Sc2CoZn4Pb4 (Pmm2)

Sc2CoZn4Pb4 was built from Y2CoZn4Pb4 (Pmm2; itself made from Y2CoGa8 by substitution) by replacing Y by Sc.

PBE: plane-wave DFT (VASP), gave the structure
SevenNet-l3i5: machine-learned potential, relaxed for itself

Computing times, on virtual CPUs of a shared server
Method | k-points | One run
PBE (VASP) | 7×7×3 | 86 s on 12 CPUs
SevenNet-l3i5 | n/a | under 1 s on 1 CPU
One run is the wall time to compute the 11-atom cell from scratch, at fixed geometry with those k-points, plus any analysis of its bands, orbitals and charges, which differs between methods.

The density of states is a broadened average over interpolated bands, and can be 20% or more from the value at the Fermi level itself. The properties listed below are for a state with no moment on Co.

Property | Method and value
Formation energy (eV/atom) | PBE gives −0.066, SevenNet-l3i5 gives −0.112
Volume per atom (Å³) | PBE gives 21.09, SevenNet-l3i5 gives 21.09
Bulk modulus (GPa) | SevenNet-l3i5 gives 59
Density of states within 0.4 eV of E_F (states/eV per atom) | PBE gives 0.52

It has no band gap in PBE. Local-orbital PBE in the program CP2K has no result, as its relaxation didn't settle in 14 steps.

At 0 K, SevenNet-l3i5 finds a vibration that is very soft or unstable.

The crystal is orthorhombic (Pmm2). Its primitive cell in POSCAR format:
Sc2CoZn4Pb4
1.0
0 -4.3496 0
0 0 4.4474
-11.9923 0 0
Co Zn Sc Pb
1 4 2 4
Direct
0 0 0.989
0.5 0 0.8733
0.5 0 0.0947
0 0.5 0.5258
0.5 0.5 0.6912
0 0 0.6981
0 0 0.3126
0 0.5 0.8614
0 0.5 0.1171
0.5 0 0.5195
0.5 0.5 0.3173